TaNb2W2C4N (Cm)

TaNb2W2C4N was derived from TaNb2W2N5 (Cm; itself made from WN by substitution) by replacing 80% of the N by C in an ordered pattern.

We optimised the atoms and lattice with plane-wave r2SCAN in VASP, keeping the symmetry. For comparison we relaxed it with PBE (Quantum ESPRESSO) and the machine-learned potential SevenNet-l3i5.

Computing times, on virtual CPUs of a shared server
Method | k-points | One run
r2SCAN (VASP) | 12×12×4 | not given
PBE (Quantum ESPRESSO) | 12×12×4 | 3.1 min on 16 CPUs
SevenNet-l3i5 | n/a | under 1 s on 1 CPU
One run is the wall time to compute the 10-atom cell from scratch, at fixed geometry with those k-points, plus any analysis of its bands, orbitals and charges, which differs between methods.

The density of states is a broadened average over interpolated bands, and can be 20% or more from the value at the Fermi level itself. The formation energy's elemental references include diamond-cubic C.

data_TaNb2W2C4N
_symmetry_space_group_name_H-M 'Cm'
_symmetry_Int_Tables_number 8
_cell_length_a 7.691
_cell_length_b 2.973
_cell_length_c 10.035
_cell_angle_alpha 90
_cell_angle_beta 106.92
_cell_angle_gamma 90
loop_
_atom_site_label
_atom_site_fract_x
_atom_site_fract_y
_atom_site_fract_z
C1 0.6014 0 0.0728
N1 0.4017 0 0.2696
C2 0.1994 0 0.4606
C3 0.9949 0 0.6675
C4 0.8018 0 0.862
Nb1 0.099 0 0.8986
Nb2 0.4972 0 0.4986
Ta1 0.9049 0 0.102
W1 0.702 0 0.3026
W2 0.2979 0 0.6991

At 0 K, SevenNet-l3i5 finds no imaginary vibration in a supercell of 40 atoms. Its r2SCAN energy of mixing from TaNb2W2N5 and TaNb2W2C5 in the Cm structure is −48 meV/atom.

Property | r2SCAN | PBE | SevenNet-l3i5
Formation energy (eV/atom) | −0.420 | −0.354 | −0.271
Volume per atom (Å³) | 10.97 | 11.03 | 11.17
Bulk modulus (GPa) | n/a | n/a | 260
Density of states within 0.4 eV of E_F (states/eV per atom) | 0.43 | 0.46 | n/a

It has no band gap in r2SCAN.